Computed properties of Hg6S5Se (P3m1)

Hg6S5Se was modelled from Zn6S5Se (P3m1; itself made from ZnS by substitution) by replacing Zn by Hg.

We optimised the atoms and lattice with plane-wave PBEsol in VASP, keeping the symmetry. For comparison we relaxed it with the machine-learned potential SevenNet-0.

Computing times, on virtual CPUs of a shared server
Method | k-points | One run
PBEsol (VASP) | 7×7×1 | not given
r2SCAN (GPAW) | 7×7×1 | 1.8 min on 8 CPUs
SevenNet-0 | n/a | under 1 s on 1 CPU
One run is the wall time to compute the 12-atom cell from scratch, at fixed geometry with those k-points, plus any analysis of its bands, orbitals and charges, which differs between methods.

The formation energy's elemental references include the S8 molecule.

Formation energy (eV/atom): PBEsol gives −0.174, SevenNet-0 gives −0.140
Volume per atom (Å³): PBEsol gives 26.09, SevenNet-0 gives 27.74
Bulk modulus (GPa): PBEsol gives 58, SevenNet-0 gives 46
Highest TO phonon at Γ (cm⁻¹): PBEsol gives 280, SevenNet-0 gives 258

It has no band gap in PBEsol. In GPAW, PBEsol gives a formation energy of −0.220 eV/atom.

At 0 K, PBEsol finds no imaginary vibration at the zone centre.

data_Hg6S5Se
_symmetry_space_group_name_H-M 'P3m1'
_symmetry_Int_Tables_number 156
_cell_length_a 4.193
_cell_length_b 4.193
_cell_length_c 20.568
_cell_angle_alpha 90
_cell_angle_beta 90
_cell_angle_gamma 120
loop_
_atom_site_label
_atom_site_fract_x
_atom_site_fract_y
_atom_site_fract_z
S1 0.6667 0.3333 0.0437
S2 0.3333 0.6667 0.5369
S3 0.3333 0.6667 0.208
S4 0 0 0.3723
S5 0 0 0.8791
Hg1 0.6667 0.3333 0.1681
Hg2 0.3333 0.6667 0.66
Hg3 0.3333 0.6667 0.3321
Hg4 0.6667 0.3333 0.8395
Hg5 0 0 0.4965
Hg6 0 0 0.0038
Se1 0.6667 0.3333 0.71